Crystal record: Ti2NbCo3 (Amm2)

The starting structure is that of Ti (P6_3/mmc), with 1/2 of the Ti replaced by Co and 1/6 of the Ti replaced by Nb in one ordered arrangement.

How was it computed?
GPAW relaxed the cell in PBEsol, with GPAW's PBE PAW data sets, plane waves to 650 eV, Gaussian smearing of 0.1 eV. That geometry also served for r2SCAN (VASP).

Computing times, on virtual CPUs of a shared Intel Xeon server
Method | k-points | One run
PBEsol (GPAW) | 13×9×13 | 13 min on 8 CPUs
r2SCAN (VASP) | 13×9×13 | not given
PBEsol+DMFT (w2dynamics) | 14×8×14 | not given
One run is the wall time to compute the 6-atom cell from scratch, at fixed geometry with those k-points, plus any analysis of its bands, orbitals and charges, which differs between methods. DMFT's k-points and times are for primitive cells, which can have fewer atoms, and one run covers its bands and all the iterations of its loop.

A machine-learned potential finds that this structure, once disturbed, distorts and gains at least 108 meV per atom. The density of states is a broadened average over interpolated bands, and can be 20% or more from the value at the Fermi level itself. The spins were started parallel, and another order may lie lower.

Where are the atoms?
The crystal is orthorhombic (Amm2). Its primitive cell in POSCAR format:
Ti2NbCo3
1.0
0 -2.6901 0
4.2536 0 0
0 1.345 6.9701
Ti Co Nb
2 3 1
Direct
0.8697 0 0.7394
0.4426 0.5 0.8852
0.2265 0 0.453
0.7687 0.5 0.5375
0.1251 0.5 0.2501
0.5674 0 0.1348

What is known of its stability?
In PBEsol it is unstable against its elements.

What does the calculation predict?
Property | Method and value
Formation energy (eV/atom) | PBEsol gives 0.050
Spin moment per atom (μB) | PBEsol gives 0.46, r2SCAN gives 0.70
Volume per atom (Å³) | PBEsol gives 13.29
Density of states at E_F (states/eV per atom) | PBEsol gives 1.32, r2SCAN gives 0.94

It has no band gap in PBEsol, and the states at the Fermi level are mainly Co d and Ti d. r2SCAN-L in the program VASP has no result, as it failed a test of convergence. The machine-learned potential SevenNet-l3i5 has no result, as its cell changes shape by over a third as it relaxes. Dynamical mean-field theory (PBEsol+DMFT in w2dynamics; U = 7.3 eV and J = 0.88 eV on Co d; U = 3 eV and J = 0.48 eV on Nb d; U = 3.7 eV and J = 0.57 eV on Ti d) describes the paramagnet at 600 K. Such results depend on U and J. The paramagnet is a Fermi liquid. It has a mass enhancement of 1.6 and no large unscreened d moment.